Relaxed structures: CdZnO2

In CdZnO2, every Zn atom was replaced by Co or Cu. Each began in the structure of CdZnO2, and the atoms and the lattice relaxed within its symmetry.

CdZnO2 (P-4m2), relaxed in RPBE (GPAW):
{"group": "P-4m2", "cell": {"a": 3.458, "c": 4.994}, "sites": [["Cd", "1a", 0, 0, 0], ["O", "2g", 0, 0.5, 0.2827], ["Zn", "1c", 0.5, 0.5, 0.5]]}

CdZnO2 (P-4m2), relaxed in PBE (SIESTA):
{"group": "P-4m2", "cell": {"a": 3.385, "c": 4.956}, "sites": [["Cd", "1a", 0, 0, 0], ["O", "2g", 0, 0.5, 0.2834], ["Zn", "1c", 0.5, 0.5, 0.5]]}

CdCoO2 (P-4m2), spin-polarized, not the ground state, relaxed in RPBE (GPAW):
{"group": "P-4m2", "cell": {"a": 3.455, "c": 4.926}, "sites": [["Cd", "1a", 0, 0, 0], ["Co", "1c", 0.5, 0.5, 0.5], ["O", "2g", 0, 0.5, 0.2899]]}

CdCoO2 (P-4m2), spin-polarized, not the ground state, relaxed in PBE (SIESTA):
{"group": "P-4m2", "cell": {"a": 3.45, "c": 4.683}, "sites": [["Cd", "1a", 0, 0, 0], ["Co", "1c", 0.5, 0.5, 0.5], ["O", "2g", 0, 0.5, 0.2978]]}

CdCuO2 (P-4m2), unstable to distortion according to a learned potential, relaxed in RPBE (GPAW):
{"group": "P-4m2", "cell": {"a": 3.877, "c": 3.448}, "sites": [["Cd", "1a", 0, 0, 0], ["Cu", "1c", 0.5, 0.5, 0.5], ["O", "2g", 0, 0.5, 0.372]]}

CdCuO2 (P-4m2), unstable to distortion according to a learned potential, relaxed in PBE (SIESTA):
{"group": "P-4m2", "cell": {"a": 3.85, "c": 3.289}, "sites": [["Cd", "1a", 0, 0, 0], ["Cu", "1c", 0.5, 0.5, 0.5], ["O", "2g", 0, 0.5, 0.3913]]}
